Relaxed structures: BiPd

In BiPd, every Pd atom was replaced by Ni or Pt. Each began in the structure of BiPd, and the atoms and the lattice relaxed within its symmetry.

BiNi (P63/mmc), held on the lattice of BiPd, spin-polarized, relaxed in PBEsol (VASP):
{"group": "P6_3/mmc", "cell": {"a": 4.253, "c": 5.648}, "sites": [["Bi", "2c", "1/3", "2/3", 0.25], ["Ni", "2a", 0, 0, 0]]}
